Relaxed structures: NbMoN2

A uniaxial stress strained NbMoN2 along [0001]. Positive strain is tensile. The atoms and the rest of the lattice relaxed, so that the only stress is the imposed one.

NbMoN2 (P-3m1), -1% uniaxial strain along [0001], relaxed in PBE (GPAW):
{"group": "P-3m1", "cell": {"a": 2.898, "c": 5.697}, "sites": [["Mo", "1a", 0, 0, 0], ["N", "2d", "1/3", "2/3", 0.7541], ["Nb", "1b", 0, 0, 0.5]]}

NbMoN2 (P-3m1), -2% uniaxial strain along [0001], relaxed in PBE (GPAW):
{"group": "P-3m1", "cell": {"a": 2.906, "c": 5.639}, "sites": [["Mo", "1a", 0, 0, 0], ["N", "2d", "1/3", "2/3", 0.7539], ["Nb", "1b", 0, 0, 0.5]]}

NbMoN2 (P-3m1), -3% uniaxial strain along [0001], relaxed in PBE (GPAW):
{"group": "P-3m1", "cell": {"a": 2.914, "c": 5.582}, "sites": [["Mo", "1a", 0, 0, 0], ["N", "2d", "1/3", "2/3", 0.7537], ["Nb", "1b", 0, 0, 0.5]]}

NbMoN2 (P-3m1), -3% uniaxial strain along [0001], other dimensions held, relaxed in PBE (GPAW):
{"group": "P-3m1", "cell": {"a": 2.891, "c": 5.582}, "sites": [["Mo", "1a", 0, 0, 0], ["N", "2d", "1/3", "2/3", 0.7539], ["Nb", "1b", 0, 0, 0.5]]}
